SrRu2GeAs (I4mm)

The starting structure is a calculated one from the Open Quantum Materials Database.

Method
The geometry is from r2SCAN (500 eV cutoff) under symmetry constraints. Values from the hybrid HSE06 follow a separate relaxation.

Computing times, on virtual CPUs of a shared AMD EPYC server
Method | k-points | One run
r2SCAN | 9×9×9 | 69 s on 1 CPU
r2SCAN+SOC | 9×9×9 | 2.8 min on 1 CPU
HSE06 | 7×7×7 | 57 s on 4 CPUs
HISS | 7×7×7 | 60 s on 4 CPUs
PBEsol+DMFT (w2dynamics) | 10×10×10 | not given
One run is the wall time to compute the 5-atom cell from scratch, at fixed geometry with those k-points, plus any analysis of its bands, orbitals and charges, which differs between methods. DMFT's k-points and times are for primitive cells, which can have fewer atoms, and one run covers its bands and all the iterations of its loop.

The plasma energy is the unscreened one, from the bands' slopes on the Fermi surface, which was sampled on a fine grid of its own, and not on the k-mesh. It is not the plasmon's energy, which is shifted by transitions between bands. Among metals that have been measured, Drude fits to optical data mostly come within 10% of such values for simple and noble metals. They are up to about 40% lower for transition metals and their compounds, and lower still for strongly correlated ones. The mean over directions is a root mean square. The resistivity is only the part that phonons cause in a perfect, ordered crystal, by the Boltzmann equation with harmonic phonons and no thermal expansion. In tests, half of 74 compounds measured 1.1 to 2 times r2SCAN's value, or 1.2 to 2.1 times PBEsol's, in part from their defects. A quarter measured more, carbides often several times as much, and a few about a third less than was computed. The mean over directions is the inverse of the mean conductivity, and is near a polycrystal's value. HSE06 tends to make a metal's bands too wide and its moments too large, so a GGA is often nearer to measurement.

Properties
Property | r2SCAN | HSE06
Formation energy (eV/atom) | −0.675 | −0.723
Volume per atom (Å³) | 19.22 | 18.99
Resistivity from phonons at 300 K (mean over directions), in μΩ cm | 24.8 | n/a
Drude plasma energy (mean over directions), in eV | 3.77 | n/a

It has no band gap in r2SCAN, and the states at the Fermi level are mainly Ru d. It has none in HSE06 or HISS either. Dynamical mean-field theory (PBEsol+DMFT in w2dynamics; U = 4.7 eV and J = 0.62 eV on Ru d; a static U of 2 eV on As p) describes the paramagnet at 600 K. Such results depend on U and J, and some true Mott insulators stay metals. The paramagnet is a Fermi liquid. It has a mass enhancement of 1.1 and no large unscreened d moment.

Stability
At 0 K, r2SCAN finds no imaginary vibration in a supercell of 135 atoms.

Structure
The crystal is tetragonal (I4mm). Its primitive cell in JSON:
{"lattice_angstrom": [[-4.2523, 0.0, 0.0], [0.0, 4.2523, 0.0], [2.1261, -2.1261, -5.3149]], "species": ["Ge", "As", "Sr", "Ru", "Ru"], "fractional": [[0.6413, 0.6413, 0.2826], [0.3602, 0.3602, 0.7204], [0.9998, 0.9998, 0.9997], [0.7517, 0.2517, 0.5035], [0.2517, 0.7517, 0.5035]]}